Crystal record: MgSnZn2O4 (C2/m)

The starting structure is that of MgZnO2 (R-3m), with half of the Mg replaced by Sn in one ordered arrangement.

How was it computed?
VASP relaxed the cell in PBE, with PBE PAW potentials (O, Mg, Zn, Sn_d), a 520 eV cutoff, Gaussian smearing of 0.1 eV. A copy was also relaxed with the machine-learned potential SevenNet-l3i5.

Computing times, on virtual CPUs of a shared server
Method | k-points | One run
PBE (VASP) | 13×13×6 | 2.7 min on 6 CPUs
SevenNet-l3i5 | n/a | under 1 s on 1 CPU
One run is the wall time to compute the 8-atom cell from scratch, at fixed geometry with those k-points, plus any analysis of its bands, orbitals and charges, which differs between methods.

A machine-learned potential finds that this structure, once disturbed, distorts and gains at least 164 meV per atom.

Where are the atoms?
{"space_group": "C2/m (No. 12)", "abc_angstrom": [10.279, 3.087, 6.227], "angles": [90, 96.29, 90], "sites": [["O", "4i", 0.3765, 0, 0.1208], ["O", "4i", 0.129, 0, 0.293], ["Mg", "2a", 0, 0, 0], ["Zn", "4i", 0.7405, 0, 0.1972], ["Sn", "2d", 0, 0.5, 0.5]]}

Mg has 6 O at 2.14 to 2.18 Å; Zn has 5 O at 2.05 to 2.20 Å; Sn has 6 O at 2.49 to 2.56 Å.

What does the calculation predict?
Band gap (eV): PBE gives 1.13
Formation energy (eV/atom): PBE gives −1.458, SevenNet-l3i5 gives −1.450
Volume per atom (Å³): PBE gives 12.28, SevenNet-l3i5 gives 12.10
Bulk modulus (GPa): SevenNet-l3i5 gives 94

In PBE the gap is indirect; the valence edge is mainly O p; the conduction edge is mainly Sn p and O p.

What is known of its stability?
At 0 K, SevenNet-l3i5 finds it unstable, with imaginary vibration at the zone centre (down to 71i cm⁻¹).